Relaxed structures: ZrNbZn6

One point defect at a time was put into ZrNbZn6: Zn vacancy (next to 4 Nb and 8 Zn); Zr vacancy. The perfect cell has 32 atoms. Its lattice was held, and the atoms relaxed.

ZrNbZn6 (P4/mmm), relaxed in PBEsol (VASP):
{"group": "P4/mmm", "cell": {"a": 3.942, "c": 7.888}, "sites": [["Nb", "1b", 0, 0, 0.5], ["Zn", "1c", 0.5, 0.5, 0], ["Zn", "1d", 0.5, 0.5, 0.5], ["Zn", "4i", 0, 0.5, 0.2576], ["Zr", "1a", 0, 0, 0]]}

A neutral Zn vacancy (next to 4 Nb and 8 Zn) in ZrNbZn6 (P4/mmm), 32-atom cell, relaxed in r2SCAN (VASP):
{"group": "I4/mmm", "cell": {"a": 7.941, "c": 15.861}, "sites": [["Nb", "8h", 0.2476, 0.2476, 0], ["Zn", "2a", 0, 0, 0], ["Zn", "4c", 0, 0.5, 0], ["Zn", "4d", 0, 0.5, 0.25], ["Zn", "4e", 0, 0, 0.2512], ["Zn", "16n", 0, 0.2464, 0.3812], ["Zn", "16n", 0, 0.248, 0.1209], ["Zr", "8f", 0.25, 0.25, 0.25]]}

A neutral Zn vacancy (next to 4 Nb and 8 Zn) in ZrNbZn6 (P4/mmm), 32-atom cell, relaxed in PBEsol (VASP):
{"group": "I4/mmm", "cell": {"a": 7.883, "c": 15.775}, "sites": [["Nb", "8h", 0.2476, 0.2476, 0], ["Zn", "2a", 0, 0, 0], ["Zn", "4c", 0, 0.5, 0], ["Zn", "4d", 0, 0.5, 0.25], ["Zn", "4e", 0, 0, 0.2506], ["Zn", "16n", 0, 0.2461, 0.3811], ["Zn", "16n", 0, 0.2487, 0.1213], ["Zr", "8f", 0.25, 0.25, 0.25]]}

A neutral Zr vacancy in ZrNbZn6 (P4/mmm), 32-atom cell, relaxed in r2SCAN (VASP):
{"group": "I4/mmm", "cell": {"a": 7.941, "c": 15.861}, "sites": [["Nb", "4d", 0, 0.5, 0.25], ["Nb", "4e", 0, 0, 0.253], ["Zn", "8f", 0.25, 0.25, 0.25], ["Zn", "8h", 0.2383, 0.2383, 0], ["Zn", "16n", 0, 0.2399, 0.1263], ["Zn", "16n", 0, 0.2518, 0.3719], ["Zr", "2b", 0, 0, 0.5], ["Zr", "4c", 0, 0.5, 0]]}

A neutral Zr vacancy in ZrNbZn6 (P4/mmm), 32-atom cell, relaxed in PBEsol (VASP):
{"group": "I4/mmm", "cell": {"a": 7.883, "c": 15.775}, "sites": [["Nb", "4d", 0, 0.5, 0.25], ["Nb", "4e", 0, 0, 0.2531], ["Zn", "8f", 0.25, 0.25, 0.25], ["Zn", "8h", 0.2387, 0.2387, 0], ["Zn", "16n", 0, 0.2405, 0.1262], ["Zn", "16n", 0, 0.2518, 0.3721], ["Zr", "2b", 0, 0, 0.5], ["Zr", "4c", 0, 0.5, 0]]}
